Relaxed structures: Ga3AlN4

In Ga3AlN4, every Al atom was replaced by Y or In. Each began in the structure of Ga3AlN4, and the atoms and the lattice relaxed within its symmetry.

Ga3AlN4 (R3m), relaxed in AM05 (VASP):
{"group": "R3m", "cell": {"a": 3.157, "c": 30.928}, "sites": [["Al", "3a", 0, 0, 0.2501], ["Ga", "3a", 0, 0, 0.5008], ["Ga", "3a", 0, 0, 0.7501], ["Ga", "3a", 0, 0, 0.9991], ["N", "3a", 0, 0, 0.189], ["N", "3a", 0, 0, 0.4379], ["N", "3a", 0, 0, 0.6872], ["N", "3a", 0, 0, 0.9359]]}

Ga3AlN4 (R3m), relaxed in r2SCAN+D3(BJ)-ATM (our DFT code):
{"group": "R3m", "cell": {"a": 3.151, "c": 30.881}, "sites": [["Al", "3a", 0, 0, 0.25], ["Ga", "3a", 0, 0, 0.5008], ["Ga", "3a", 0, 0, 0.7501], ["Ga", "3a", 0, 0, 0.9991], ["N", "3a", 0, 0, 0.1891], ["N", "3a", 0, 0, 0.438], ["N", "3a", 0, 0, 0.6872], ["N", "3a", 0, 0, 0.9357]]}

Ga3AlN4 (R3m), relaxed in vdW-DF-cx (SIESTA):
{"group": "R3m", "cell": {"a": 3.182, "c": 31.181}, "sites": [["Al", "3a", 0, 0, 0.2501], ["Ga", "3a", 0, 0, 0.5009], ["Ga", "3a", 0, 0, 0.7501], ["Ga", "3a", 0, 0, 0.999], ["N", "3a", 0, 0, 0.1892], ["N", "3a", 0, 0, 0.438], ["N", "3a", 0, 0, 0.6871], ["N", "3a", 0, 0, 0.9356]]}

Ga3YN4 (R3m), unstable to distortion according to a learned potential, relaxed in r2SCAN (our DFT code):
{"group": "R3m", "cell": {"a": 3.299, "c": 32.938}, "sites": [["Ga", "3a", 0, 0, 0.2503], ["Ga", "3a", 0, 0, 0.5061], ["Ga", "3a", 0, 0, 0.9948], ["N", "3a", 0, 0, 0.0536], ["N", "3a", 0, 0, 0.3096], ["N", "3a", 0, 0, 0.5654], ["N", "3a", 0, 0, 0.8202], ["Y", "3a", 0, 0, 0.75]]}

Ga3YN4 (R3m), unstable to distortion according to a learned potential, relaxed in PBEsol (our DFT code):
{"group": "R3m", "cell": {"a": 3.292, "c": 32.875}, "sites": [["Ga", "3a", 0, 0, 0.0051], ["Ga", "3a", 0, 0, 0.4941], ["Ga", "3a", 0, 0, 0.7498], ["N", "3a", 0, 0, 0.18], ["N", "3a", 0, 0, 0.4347], ["N", "3a", 0, 0, 0.6903], ["N", "3a", 0, 0, 0.9462], ["Y", "3a", 0, 0, 0.2499]]}

Ga3YN4 (R3m), unstable to distortion according to a learned potential, relaxed in AM05 (VASP):
{"group": "R3m", "cell": {"a": 3.29, "c": 32.86}, "sites": [["Ga", "3a", 0, 0, 0.0051], ["Ga", "3a", 0, 0, 0.4941], ["Ga", "3a", 0, 0, 0.7497], ["N", "3a", 0, 0, 0.18], ["N", "3a", 0, 0, 0.4347], ["N", "3a", 0, 0, 0.6903], ["N", "3a", 0, 0, 0.9462], ["Y", "3a", 0, 0, 0.2499]]}

Ga3YN4 (R3m), unstable to distortion according to a learned potential, relaxed in r2SCAN+D3(BJ)-ATM (our DFT code):
{"group": "R3m", "cell": {"a": 3.29, "c": 32.875}, "sites": [["Ga", "3a", 0, 0, 0.2503], ["Ga", "3a", 0, 0, 0.5061], ["Ga", "3a", 0, 0, 0.9948], ["N", "3a", 0, 0, 0.0535], ["N", "3a", 0, 0, 0.3096], ["N", "3a", 0, 0, 0.5654], ["N", "3a", 0, 0, 0.8203], ["Y", "3a", 0, 0, 0.7501]]}

Ga3InN4 (R3m), relaxed in AM05 (VASP):
{"group": "R3m", "cell": {"a": 3.26, "c": 32.192}, "sites": [["Ga", "3a", 0, 0, 0.2503], ["Ga", "3a", 0, 0, 0.5038], ["Ga", "3a", 0, 0, 0.9967], ["In", "3a", 0, 0, 0.7505], ["N", "3a", 0, 0, 0.0562], ["N", "3a", 0, 0, 0.3106], ["N", "3a", 0, 0, 0.5641], ["N", "3a", 0, 0, 0.8178]]}

Ga3InN4 (R3m), relaxed in r2SCAN+D3(BJ)-ATM (our DFT code):
{"group": "R3m", "cell": {"a": 3.256, "c": 32.174}, "sites": [["Ga", "3a", 0, 0, 0.0033], ["Ga", "3a", 0, 0, 0.4962], ["Ga", "3a", 0, 0, 0.7497], ["In", "3a", 0, 0, 0.2495], ["N", "3a", 0, 0, 0.1822], ["N", "3a", 0, 0, 0.4358], ["N", "3a", 0, 0, 0.6894], ["N", "3a", 0, 0, 0.9439]]}

Ga3InN4 (R3m), relaxed in vdW-DF-cx (SIESTA):
{"group": "R3m", "cell": {"a": 3.291, "c": 32.505}, "sites": [["Ga", "3a", 0, 0, 0.2503], ["Ga", "3a", 0, 0, 0.5038], ["Ga", "3a", 0, 0, 0.9966], ["In", "3a", 0, 0, 0.7506], ["N", "3a", 0, 0, 0.0562], ["N", "3a", 0, 0, 0.3106], ["N", "3a", 0, 0, 0.5642], ["N", "3a", 0, 0, 0.8177]]}
